Relaxed structures: CdZnSe2

One point defect at a time was put into CdZnSe2: Se vacancy; Cd vacancy; Zn-on-Cd antisite. The perfect cell has 32 atoms. Its lattice was held, and the atoms relaxed.

A neutral Se vacancy in CdZnSe2 (P-4m2), 32-atom cell, relaxed in PBEsol (GPAW):
{"group": "Fmm2", "cell": {"a": 16.476, "b": 16.476, "c": 11.809}, "sites": [["Cd", "8c", 0, 0.084, 0.6489], ["Cd", "8c", 0, 0.13, 0.1287], ["Cd", "16e", 0.2453, 0.1287, 0.6186], ["Se", "4a", 0, 0, 0.2572], ["Se", "8b", 0.25, 0.25, 0.2615], ["Se", "8c", 0, 0.2358, 0.7508], ["Se", "8d", 0.2456, 0, 0.2527], ["Se", "16e", 0.1175, 0.1246, 0.4894], ["Se", "16e", 0.1243, 0.1263, 0.987], ["Zn", "8d", 0.1236, 0, 0.3758], ["Zn", "8d", 0.1491, 0, 0.8915], ["Zn", "16e", 0.1212, 0.2474, 0.3703]]}

A neutral Cd vacancy in CdZnSe2 (P-4m2), 32-atom cell, spin-polarized, relaxed in PBEsol (GPAW):
{"group": "I-42m", "cell": {"a": 11.65, "c": 11.809}, "sites": [["Cd", "2b", 0, 0, 0.5], ["Cd", "4c", 0, 0.5, 0], ["Cd", "8i", 0.2394, 0.2394, 0.0037], ["Se", "8i", 0.1101, 0.1101, 0.1316], ["Se", "8i", 0.1287, 0.1287, 0.6324], ["Se", "16j", 0.1245, 0.3726, 0.8628], ["Zn", "16j", 0.0037, 0.245, 0.2494]]}

A neutral Zn-on-Cd antisite in CdZnSe2 (P-4m2), 32-atom cell, relaxed in PBEsol (GPAW):
{"group": "I-42m", "cell": {"a": 11.65, "c": 11.809}, "sites": [["Cd", "2b", 0, 0, 0.5], ["Cd", "4c", 0, 0.5, 0], ["Cd", "8i", 0.2483, 0.2483, 0.0003], ["Se", "8i", 0.1181, 0.1181, 0.1285], ["Se", "8i", 0.1257, 0.1257, 0.6363], ["Se", "16j", 0.1241, 0.3734, 0.3625], ["Zn", "2a", 0, 0, 0], ["Zn", "16j", 0.0004, 0.2478, 0.753]]}
